Relaxed structures: SbTaF8

In SbTaF8, every Sb atom was replaced by As or Bi. Each began in the structure of SbTaF8, and the atoms and the lattice relaxed within its symmetry.

AsTaF8 (Cmmm), held on the lattice of SbTaF8, relaxed in PBE+D3(BJ) (VASP):
{"group": "Cmmm", "cell": {"a": 5.629, "b": 7.268, "c": 7.166}, "sites": [["As", "2d", 0, 0, 0.5], ["F", "4i", 0, 0.2602, 0], ["F", "4j", 0, 0.2536, 0.5], ["F", "8o", 0.2219, 0, 0.2111], ["Ta", "2a", 0, 0, 0]]}
